Relaxed structures: SrCu2O2

The amount of F in SrCu2O2 was varied, by putting it in place of one O atom in cells of 20 and 10 atoms. In each cell the atoms and the lattice relaxed.

F substituting for O in SrCu2O2 (I41/amd), 12.5% F, spin-polarized, relaxed in PBE (GPAW):
20
Lattice="-2.7091 2.8065 -5.0979 2.7091 -2.8065 -5.0979 -5.4238 -5.6183 0" pbc="T T T"
Sr -2.712 -2.809 -10.154
O -2.712 -2.809 -7.668
Sr -2.816 -5.556 -7.602
Sr -2.608 -0.063 -7.602
F 0 0 -7.237
Cu -4.045 -2.78 -6.354
Cu -1.379 -2.838 -6.354
Cu -6.734 -2.789 -6.298
Cu 1.31 -2.83 -6.298
O -2.731 -5.418 -5.095
O -2.692 -0.201 -5.095
O -5.34 -2.786 -5.02
O -0.083 -2.832 -5.02
Sr 0 0 -4.878
Cu -2.719 -7.249 -4.579
Cu -2.705 1.631 -4.579
Cu -2.713 -4.175 -3.707
Cu -2.71 -1.444 -3.707
O 0 0 -2.481
O -2.712 -2.809 -2.426

F substituting for O in SrCu2O2 (I41/amd), 25% F, relaxed in PBE (GPAW):
10
Lattice="0 6.1067 0.0494 5.203 0 0 -2.6015 -3.0972 -5.2149" pbc="T T T"
O -0.023 -2.693 -5.073
O 2.578 -0.094 -5.128
Sr -0.023 -0.129 -4.883
Cu 2.578 -1.962 -4.628
Cu 2.578 1.738 -4.591
O -0.023 -0.42 -2.476
Sr -0.023 3.189 -2.44
F 2.578 3.218 -2.064
Cu 1.289 -0.013 -1.168
Cu 3.867 -0.013 -1.168
